Relaxed structures: La3N2S

In La3N2S, every N atom was replaced by O or P. Each began in the structure of La3N2S, and the atoms and the lattice relaxed within its symmetry.

La3N2S (P-3m1), relaxed in vdW-DF3-opt1 (Quantum ESPRESSO):
{"group": "P-3m1", "cell": {"a": 3.802, "c": 9.724}, "sites": [["La", "1a", 0, 0, 0], ["La", "2d", "1/3", "2/3", 0.298], ["N", "2d", "1/3", "2/3", 0.8376], ["S", "1b", 0, 0, 0.5]]}

La3N2S (P-3m1), relaxed in PBEsol+D3(BJ) (VASP):
{"group": "P-3m1", "cell": {"a": 3.75, "c": 9.594}, "sites": [["La", "1a", 0, 0, 0], ["La", "2d", "1/3", "2/3", 0.2986], ["N", "2d", "1/3", "2/3", 0.8379], ["S", "1b", 0, 0, 0.5]]}

La3N2S (P-3m1), relaxed in r2SCAN+rVV10+SOC (our DFT code):
{"group": "P-3m1", "cell": {"a": 3.819, "c": 9.758}, "sites": [["La", "1a", 0, 0, 0], ["La", "2d", "1/3", "2/3", 0.2975], ["N", "2d", "1/3", "2/3", 0.8375], ["S", "1b", 0, 0, 0.5]]}

La3N2S (P-3m1), relaxed in HSE12s (our DFT code):
{"group": "P-3m1", "cell": {"a": 3.814, "c": 9.764}, "sites": [["La", "1a", 0, 0, 0], ["La", "2d", "1/3", "2/3", 0.297], ["N", "2d", "1/3", "2/3", 0.8367], ["S", "1b", 0, 0, 0.5]]}

La3N2S (P-3m1), relaxed in HSE06 (our DFT code):
{"group": "P-3m1", "cell": {"a": 3.815, "c": 9.766}, "sites": [["La", "1a", 0, 0, 0], ["La", "2d", "1/3", "2/3", 0.2972], ["N", "2d", "1/3", "2/3", 0.8366], ["S", "1b", 0, 0, 0.5]]}

La3O2S (P-3m1), relaxed in PBEsol (our DFT code):
{"group": "P-3m1", "cell": {"a": 3.742, "c": 9.368}, "sites": [["La", "1a", 0, 0, 0], ["La", "2d", "1/3", "2/3", 0.3016], ["O", "2d", "1/3", "2/3", 0.8524], ["S", "1b", 0, 0, 0.5]]}

La3O2S (P-3m1), relaxed in PBEsol+D3(BJ) (VASP):
{"group": "P-3m1", "cell": {"a": 3.703, "c": 9.271}, "sites": [["La", "1a", 0, 0, 0], ["La", "2d", "1/3", "2/3", 0.3016], ["O", "2d", "1/3", "2/3", 0.8522], ["S", "1b", 0, 0, 0.5]]}

La3O2S (P-3m1), relaxed in r2SCAN+rVV10+SOC (our DFT code):
{"group": "P-3m1", "cell": {"a": 3.778, "c": 9.431}, "sites": [["La", "1a", 0, 0, 0], ["La", "2d", "1/3", "2/3", 0.3003], ["O", "2d", "1/3", "2/3", 0.8539], ["S", "1b", 0, 0, 0.5]]}

La3O2S (P-3m1), relaxed in HSE12s (our DFT code):
{"group": "P-3m1", "cell": {"a": 3.77, "c": 9.428}, "sites": [["La", "1a", 0, 0, 0], ["La", "2d", "1/3", "2/3", 0.3002], ["O", "2d", "1/3", "2/3", 0.8528], ["S", "1b", 0, 0, 0.5]]}

La3O2S (P-3m1), relaxed in HSE06 (our DFT code):
{"group": "P-3m1", "cell": {"a": 3.774, "c": 9.424}, "sites": [["La", "1a", 0, 0, 0], ["La", "2d", "1/3", "2/3", 0.3002], ["O", "2d", "1/3", "2/3", 0.852], ["S", "1b", 0, 0, 0.5]]}

La3P2S (P-3m1), relaxed in vdW-DF3-opt1 (Quantum ESPRESSO):
{"group": "P-3m1", "cell": {"a": 4.211, "c": 10.285}, "sites": [["La", "1a", 0, 0, 0], ["La", "2d", "1/3", "2/3", 0.3298], ["P", "2d", "1/3", "2/3", 0.8293], ["S", "1b", 0, 0, 0.5]]}

La3P2S (P-3m1), relaxed in PBEsol+D3(BJ) (VASP):
{"group": "P-3m1", "cell": {"a": 4.147, "c": 10.12}, "sites": [["La", "1a", 0, 0, 0], ["La", "2d", "1/3", "2/3", 0.3309], ["P", "2d", "1/3", "2/3", 0.8294], ["S", "1b", 0, 0, 0.5]]}

La3P2S (P-3m1), relaxed in r2SCAN+rVV10+SOC (our DFT code):
{"group": "P-3m1", "cell": {"a": 4.239, "c": 10.36}, "sites": [["La", "1a", 0, 0, 0], ["La", "2d", "1/3", "2/3", 0.3288], ["P", "2d", "1/3", "2/3", 0.829], ["S", "1b", 0, 0, 0.5]]}

La3P2S (P-3m1), relaxed in HSE12s (our DFT code):
{"group": "P-3m1", "cell": {"a": 4.239, "c": 10.368}, "sites": [["La", "1a", 0, 0, 0], ["La", "2d", "1/3", "2/3", 0.3273], ["P", "2d", "1/3", "2/3", 0.8291], ["S", "1b", 0, 0, 0.5]]}

La3P2S (P-3m1), relaxed in HSE06 (our DFT code):
{"group": "P-3m1", "cell": {"a": 4.236, "c": 10.36}, "sites": [["La", "1a", 0, 0, 0], ["La", "2d", "1/3", "2/3", 0.3272], ["P", "2d", "1/3", "2/3", 0.8291], ["S", "1b", 0, 0, 0.5]]}

La3O2S (P-3m1), held on the lattice of La3N2S, relaxed in r2SCAN (our DFT code):
{"group": "P-3m1", "cell": {"a": 3.833, "c": 9.791}, "sites": [["La", "1a", 0, 0, 0], ["La", "2d", "1/3", "2/3", 0.3005], ["O", "2d", "1/3", "2/3", 0.8568], ["S", "1b", 0, 0, 0.5]]}

La3O2S (P-3m1), held on the lattice of La3N2S, relaxed in PBEsol (our DFT code):
{"group": "P-3m1", "cell": {"a": 3.789, "c": 9.685}, "sites": [["La", "1a", 0, 0, 0], ["La", "2d", "1/3", "2/3", 0.3018], ["O", "2d", "1/3", "2/3", 0.8537], ["S", "1b", 0, 0, 0.5]]}

La3O2S (P-3m1), held on the lattice of La3N2S, relaxed in PBEsol+D3(BJ) (VASP):
{"group": "P-3m1", "cell": {"a": 3.75, "c": 9.595}, "sites": [["La", "1a", 0, 0, 0], ["La", "2d", "1/3", "2/3", 0.3019], ["O", "2d", "1/3", "2/3", 0.8533], ["S", "1b", 0, 0, 0.5]]}

La3O2S (P-3m1), held on the lattice of La3N2S, relaxed in r2SCAN+rVV10+SOC (our DFT code):
{"group": "P-3m1", "cell": {"a": 3.819, "c": 9.758}, "sites": [["La", "1a", 0, 0, 0], ["La", "2d", "1/3", "2/3", 0.3003], ["O", "2d", "1/3", "2/3", 0.8563], ["S", "1b", 0, 0, 0.5]]}

La3O2S (P-3m1), held on the lattice of La3N2S, relaxed in HSE12s (our DFT code):
{"group": "P-3m1", "cell": {"a": 3.814, "c": 9.763}, "sites": [["La", "1a", 0, 0, 0], ["La", "2d", "1/3", "2/3", 0.3003], ["O", "2d", "1/3", "2/3", 0.8554], ["S", "1b", 0, 0, 0.5]]}

La3O2S (P-3m1), held on the lattice of La3N2S, relaxed in HSE06 (our DFT code):
{"group": "P-3m1", "cell": {"a": 3.815, "c": 9.765}, "sites": [["La", "1a", 0, 0, 0], ["La", "2d", "1/3", "2/3", 0.3003], ["O", "2d", "1/3", "2/3", 0.8541], ["S", "1b", 0, 0, 0.5]]}
